Relaxed structures: ScIn3O6

In ScIn3O6, one Sc atom in 4 was replaced by Mg, Ca or Zr. All runs used one cell of 40 atoms, in which the atoms and the lattice relaxed.

ScIn3O6 (R3), relaxed in LDA (VASP):
{"group": "R3", "cell": {"a": 5.417, "c": 14.356}, "sites": [["In", "3a", 0, 0, 0.1412], ["In", "3a", 0, 0, 0.642], ["In", "3a", 0, 0, 0.8564], ["O", "9b", 0.0378, 0.6787, 0.4166], ["O", "9b", 0.0434, 0.3724, 0.9184], ["Sc", "3a", 0, 0, 0.3551]]}

Mg substituting for Sc in ScIn3O6 (R3), 1 in 4, relaxed in LDA (VASP):
{"group": "R3", "cell": {"a": 10.816, "c": 14.338}, "sites": [["In", "3a", 0, 0, 0.143], ["In", "3a", 0, 0, 0.358], ["In", "3a", 0, 0, 0.8548], ["In", "9b", 0.0014, 0.5001, 0.144], ["In", "9b", 0.0049, 0.5029, 0.3573], ["In", "9b", 0.1672, 0.3352, 0.1938], ["Mg", "3a", 0, 0, 0.645], ["O", "9b", 0.0185, 0.6784, 0.5833], ["O", "9b", 0.0199, 0.8333, 0.0821], ["O", "9b", 0.0207, 0.1806, 0.5831], ["O", "9b", 0.0214, 0.334, 0.0818], ["O", "9b", 0.1496, 0.1428, 0.7471], ["O", "9b", 0.1536, 0.0059, 0.2503], ["O", "9b", 0.1619, 0.4823, 0.5835], ["O", "9b", 0.165, 0.687, 0.0815], ["Sc", "9b", 0.0015, 0.5003, 0.6453]]}

Ca substituting for Sc in ScIn3O6 (R3), 1 in 4, relaxed in LDA (VASP):
{"group": "R3", "cell": {"a": 10.887, "c": 14.425}, "sites": [["Ca", "3a", 0, 0, 0.6387], ["In", "3a", 0, 0, 0.1427], ["In", "3a", 0, 0, 0.357], ["In", "3a", 0, 0, 0.8557], ["In", "9b", 0.0032, 0.5014, 0.8581], ["In", "9b", 0.1659, 0.3334, 0.477], ["In", "9b", 0.1666, 0.3338, 0.6907], ["O", "9b", 0.0003, 0.8484, 0.7533], ["O", "9b", 0.0163, 0.6796, 0.5853], ["O", "9b", 0.0209, 0.1977, 0.5813], ["O", "9b", 0.0217, 0.8356, 0.0816], ["O", "9b", 0.022, 0.3346, 0.0803], ["O", "9b", 0.1536, 0.0087, 0.2493], ["O", "9b", 0.1633, 0.4858, 0.5846], ["O", "9b", 0.166, 0.6867, 0.0827], ["Sc", "9b", 0.0004, 0.5002, 0.6446]]}

Zr substituting for Sc in ScIn3O6 (R3), 1 in 4, relaxed in LDA (VASP):
{"group": "R3", "cell": {"a": 10.893, "c": 14.399}, "sites": [["In", "3a", 0, 0, 0.1442], ["In", "3a", 0, 0, 0.3589], ["In", "3a", 0, 0, 0.8639], ["In", "9b", 0.0022, 0.502, 0.8578], ["In", "9b", 0.1669, 0.832, 0.4758], ["In", "9b", 0.1688, 0.3386, 0.6928], ["O", "9b", 0.0015, 0.8561, 0.7484], ["O", "9b", 0.017, 0.1767, 0.5838], ["O", "9b", 0.0205, 0.6807, 0.5832], ["O", "9b", 0.0227, 0.3372, 0.0815], ["O", "9b", 0.0244, 0.8385, 0.0807], ["O", "9b", 0.1539, 0.0065, 0.2499], ["O", "9b", 0.1583, 0.479, 0.5827], ["O", "9b", 0.1635, 0.6857, 0.0819], ["Sc", "9b", 0.1671, 0.832, 0.9778], ["Zr", "3a", 0, 0, 0.6446]]}
